Relaxed structures: Ga2NAs

In Ga2NAs, every As atom was replaced by P or Sb. Each began in the structure of Ga2NAs, and the atoms and the lattice relaxed within its symmetry.

Ga2NAs (P3m1), relaxed in revTPSS (VASP):
{"group": "P3m1", "cell": {"a": 3.587, "c": 17.97}, "sites": [["As", "1a", 0, 0, 0.4643], ["As", "1a", 0, 0, 0.799], ["As", "1b", "1/3", "2/3", 0.2705], ["Ga", "1a", 0, 0, 0.3303], ["Ga", "1a", 0, 0, 0.6615], ["Ga", "1a", 0, 0, 0.9968], ["Ga", "1b", "1/3", "2/3", 0.1326], ["Ga", "1b", "1/3", "2/3", 0.5251], ["Ga", "1b", "1/3", "2/3", 0.8605], ["N", "1a", 0, 0, 0.1057], ["N", "1b", "1/3", "2/3", 0.6341], ["N", "1b", "1/3", "2/3", 0.9697]]}

Ga2NAs (P3m1), relaxed in LDA (CP2K):
{"group": "P3m1", "cell": {"a": 3.557, "c": 17.852}, "sites": [["As", "1a", 0, 0, 0.4642], ["As", "1a", 0, 0, 0.7989], ["As", "1b", "1/3", "2/3", 0.2709], ["Ga", "1a", 0, 0, 0.3302], ["Ga", "1a", 0, 0, 0.6618], ["Ga", "1a", 0, 0, 0.9973], ["Ga", "1b", "1/3", "2/3", 0.1335], ["Ga", "1b", "1/3", "2/3", 0.5247], ["Ga", "1b", "1/3", "2/3", 0.8601], ["N", "1a", 0, 0, 0.1059], ["N", "1b", "1/3", "2/3", 0.6335], ["N", "1b", "1/3", "2/3", 0.969]]}

Ga2NP (P3m1), relaxed in PBEsol (VASP):
{"group": "P3m1", "cell": {"a": 3.508, "c": 17.434}, "sites": [["Ga", "1a", 0, 0, 0.3305], ["Ga", "1a", 0, 0, 0.6635], ["Ga", "1a", 0, 0, 0.9972], ["Ga", "1b", "1/3", "2/3", 0.1393], ["Ga", "1b", "1/3", "2/3", 0.5203], ["Ga", "1b", "1/3", "2/3", 0.8546], ["N", "1a", 0, 0, 0.1089], ["N", "1b", "1/3", "2/3", 0.6322], ["N", "1b", "1/3", "2/3", 0.967], ["P", "1a", 0, 0, 0.4635], ["P", "1a", 0, 0, 0.7984], ["P", "1b", "1/3", "2/3", 0.2747]]}

Ga2NP (P3m1), relaxed in LDA (CP2K):
{"group": "P3m1", "cell": {"a": 3.488, "c": 17.347}, "sites": [["Ga", "1a", 0, 0, 0.3305], ["Ga", "1a", 0, 0, 0.6636], ["Ga", "1a", 0, 0, 0.9971], ["Ga", "1b", "1/3", "2/3", 0.1396], ["Ga", "1b", "1/3", "2/3", 0.5201], ["Ga", "1b", "1/3", "2/3", 0.8543], ["N", "1a", 0, 0, 0.109], ["N", "1b", "1/3", "2/3", 0.6322], ["N", "1b", "1/3", "2/3", 0.967], ["P", "1a", 0, 0, 0.4634], ["P", "1a", 0, 0, 0.7983], ["P", "1b", "1/3", "2/3", 0.2749]]}

Ga2NSb (P3m1), unstable to distortion according to a learned potential, relaxed in PBEsol (VASP):
{"group": "P3m1", "cell": {"a": 3.158, "c": 24.881}, "sites": [["Ga", "1a", 0, 0, 0.0092], ["Ga", "1a", 0, 0, 0.3346], ["Ga", "1a", 0, 0, 0.6662], ["Ga", "1b", "1/3", "2/3", 0.1146], ["Ga", "1b", "1/3", "2/3", 0.5592], ["Ga", "1b", "1/3", "2/3", 0.903], ["N", "1a", 0, 0, 0.0885], ["N", "1b", "1/3", "2/3", 0.6388], ["N", "1b", "1/3", "2/3", 0.9842], ["Sb", "1a", 0, 0, 0.4522], ["Sb", "1a", 0, 0, 0.7751], ["Sb", "1b", "1/3", "2/3", 0.2245]]}

Ga2NSb (P3m1), unstable to distortion according to a learned potential, relaxed in revTPSS (VASP):
{"group": "P3m1", "cell": {"a": 3.163, "c": 24.78}, "sites": [["Ga", "1a", 0, 0, 0.0079], ["Ga", "1a", 0, 0, 0.3348], ["Ga", "1a", 0, 0, 0.668], ["Ga", "1b", "1/3", "2/3", 0.1146], ["Ga", "1b", "1/3", "2/3", 0.5597], ["Ga", "1b", "1/3", "2/3", 0.9005], ["N", "1a", 0, 0, 0.0876], ["N", "1b", "1/3", "2/3", 0.6397], ["N", "1b", "1/3", "2/3", 0.9822], ["Sb", "1a", 0, 0, 0.4533], ["Sb", "1a", 0, 0, 0.7769], ["Sb", "1b", "1/3", "2/3", 0.2248]]}

Ga2NSb (P3m1), unstable to distortion according to a learned potential, relaxed in LDA (CP2K):
{"group": "P3m1", "cell": {"a": 3.147, "c": 24.805}, "sites": [["Ga", "1a", 0, 0, 0.0095], ["Ga", "1a", 0, 0, 0.3349], ["Ga", "1a", 0, 0, 0.6663], ["Ga", "1b", "1/3", "2/3", 0.1149], ["Ga", "1b", "1/3", "2/3", 0.5594], ["Ga", "1b", "1/3", "2/3", 0.9034], ["N", "1a", 0, 0, 0.0885], ["N", "1b", "1/3", "2/3", 0.6389], ["N", "1b", "1/3", "2/3", 0.9844], ["Sb", "1a", 0, 0, 0.4514], ["Sb", "1a", 0, 0, 0.7743], ["Sb", "1b", "1/3", "2/3", 0.2239]]}

Ga2NSb (P3m1), held on the lattice of Ga2NAs, relaxed in PBEsol (VASP):
{"group": "P3m1", "cell": {"a": 3.58, "c": 17.962}, "sites": [["Ga", "1a", 0, 0, 0.3283], ["Ga", "1a", 0, 0, 0.6574], ["Ga", "1a", 0, 0, 0.9943], ["Ga", "1b", "1/3", "2/3", 0.1125], ["Ga", "1b", "1/3", "2/3", 0.5387], ["Ga", "1b", "1/3", "2/3", 0.8758], ["N", "1a", 0, 0, 0.0999], ["N", "1b", "1/3", "2/3", 0.6434], ["N", "1b", "1/3", "2/3", 0.9815], ["Sb", "1a", 0, 0, 0.4639], ["Sb", "1a", 0, 0, 0.7993], ["Sb", "1b", "1/3", "2/3", 0.2548]]}

Ga2NSb (P3m1), held on the lattice of Ga2NAs, relaxed in LDA (CP2K):
{"group": "P3m1", "cell": {"a": 3.557, "c": 17.851}, "sites": [["Ga", "1a", 0, 0, 0.3284], ["Ga", "1a", 0, 0, 0.6582], ["Ga", "1a", 0, 0, 0.9945], ["Ga", "1b", "1/3", "2/3", 0.1141], ["Ga", "1b", "1/3", "2/3", 0.5375], ["Ga", "1b", "1/3", "2/3", 0.8744], ["N", "1a", 0, 0, 0.1004], ["N", "1b", "1/3", "2/3", 0.6426], ["N", "1b", "1/3", "2/3", 0.9805], ["Sb", "1a", 0, 0, 0.464], ["Sb", "1a", 0, 0, 0.7996], ["Sb", "1b", "1/3", "2/3", 0.2559]]}
